Crystal record: Ta2Ti3WMo10 (Pmmm)

Ta2Ti3WMo10 was derived from NbW2Mo5 (I4/mmm) by replacing Nb by Ta, then rearranging the Ta and W atoms into a pattern of space group P42/mmc, then replacing 75% of the W by Ti in an ordered pattern.

Method
r2SCAN: meta-GGA DFT (our DFT code), gave the structure
HSE06: hybrid DFT (our DFT code), at the r2SCAN geometry
PBEsol: plane-wave DFT (our DFT code), relaxed for itself

Computing times, on virtual CPUs of a shared AMD EPYC server
Method | k-points | One run
r2SCAN (our DFT code) | 5×5×5 | 1.7 min on 1 CPU
r2SCAN (VASP) | 5×5×5 | not given
PBEsol (our DFT code) | 5×5×5 | 57 s on 1 CPU
MS1 (VASP) | 5×5×5 | not given
HISS (our DFT code) | 5×5×5 | 1.9 min on 8 CPUs
HSE06 (our DFT code) | 5×5×5 | 73 s on 8 CPUs
One run is the wall time to compute the 16-atom cell from scratch, at fixed geometry with those k-points, plus any analysis of its bands, orbitals and charges, which differs between methods.

HSE06 tends to make a metal's bands too wide and its moments too large, so a GGA is often nearer to measurement. The density of states is a broadened average over interpolated bands, and can be 20% or more from the value at the Fermi level itself.

Properties
Property | r2SCAN | HSE06 | PBEsol
Formation energy (eV/atom) | −0.121 | n/a | −0.133
Volume per atom (Å³) | 15.87 | n/a | 15.55
Bulk modulus (GPa) | n/a | n/a | 240
Density of states within 0.4 eV of E_F (states/eV per atom) | 0.81 | 0.71 | 0.81
Shear modulus (GPa) | n/a | n/a | 86

It has no band gap in r2SCAN. It has none in HISS or HSE06 either.

Stability
At 0 K, PBEsol finds no imaginary vibration at the zone centre. Its r2SCAN energy of mixing from TaW2Mo5 and TaTi2Mo5 in the P42/mmc structure is −27 meV/atom.

Structure
The crystal is orthorhombic (Pmmm). Its primitive cell in POSCAR format:
Ta2Ti3WMo10
1.0
0 0 6.3295
-6.3315 0 0
0 -6.3353 0
Ta Ti Mo W
2 3 10 1
Direct
0 0 0
0 0 0.5
0.5 0.5 0.5
0 0.5 0
0.5 0 0.5
0.5 0 0
0 0.5 0.5
0.252 0.7478 0.7509
0.748 0.2522 0.2491
0.252 0.2522 0.7509
0.748 0.7478 0.2491
0.748 0.7478 0.7509
0.252 0.2522 0.2491
0.252 0.7478 0.2491
0.748 0.2522 0.7509
0.5 0.5 0